Magnetic moments of RbCaFe4As4 (P4/mmm)

The starting structure is Materials Project mp-1078332.

VASP relaxed the atoms and the lattice in PBE, with PBE PAW potentials (Ca_pv, Fe_pv, As, Rb_sv), a 520 eV cutoff, Gaussian smearing of 0.1 eV and 7×7×2 k-points along the computed cell's own vectors. The spins are collinear and spin–orbit coupling is left out, so no moment has an orbital part. An atom's moment is the part within a sphere round it, so the atoms' moments needn't add up to the cell's. In a test, such moments on V to Ni lay typically 0.2 to 0.4 μB from measured ordered moments. In a test, a search of spin orders like the one below ended with antiparallel spins for three in four known antiferromagnets, and with parallel ones for seven in eight ferromagnets.

Computing times, on virtual CPUs of a shared server
Method | k-points | Work | Runs | Total CPU time
PBE (VASP) | 7×7×2 | 1 cell of 10 atoms, relaxed | 14 | 3.6 h
A total includes any relaxation, mostly from another method's geometry, and further runs for band edges, spin states, other properties or references, whose cells and meshes can differ.

The PBE formation energy is against the pure elements, each relaxed by the same method, and has no fitted corrections. In a test on known compounds, such values lay typically 0.05 eV per atom from measured enthalpies, and over 0.18 in one case of ten. It doesn't show whether the crystal is stable against other compounds.

The crystal is tetragonal (P4/mmm). Its 10-atom cell in JSON:
{"lattice_angstrom": [[3.9523, 0.0, 0.0], [0.0, 3.9523, 0.0], [0.0, 0.0, 12.4732]], "species": ["Ca", "Fe", "Fe", "Fe", "Fe", "As", "As", "As", "As", "Rb"], "fractional": [[0.0, 0.0, 0.0], [0.5, 0.0, 0.7848], [0.0, 0.5, 0.7848], [0.5, 0.0, 0.2152], [0.0, 0.5, 0.2152], [0.0, 0.0, 0.6811], [0.0, 0.0, 0.3189], [0.5, 0.5, 0.8831], [0.5, 0.5, 0.1169], [0.5, 0.5, 0.5]]}

Spin moments in μB, in the same order of atoms:
PBE: 0.00 1.53 −1.53 −1.53 1.53 0.00 0.00 0.00 0.00 0.00

Net spin moment of the 10-atom cell: PBE gives 0.00 μB
Formation energy: PBE gives −0.408 eV/atom
Volume: PBE gives 19.48 Å³ per atom

In PBE the state given has antiparallel spins that cancel, and no gap or one of under 0.1 eV. Its spins started with sizes of 3 μB on Fe. The crystal was first relaxed from a start with parallel spins, and two other patterns of signs were then tried at that geometry. The lower lay 10 meV per atom of Fe below the first state, so it was relaxed in its turn and is the one given. The first had no atom with a moment of 0.1 μB or more, with a net moment of 0.02 μB for this cell. So small a difference leaves the true order open. The relaxation kept the symmetry of the atoms and their starting spins. Any distortions of under 0.02 Å were then averaged out.

The measured lattice constant a is 3.876 Å (quoted by Huang et al., 2023), while PBE gives 3.952 Å. The measured lattice constant c is 13.104 Å (quoted by Huang et al., 2023), while PBE gives 12.473 Å.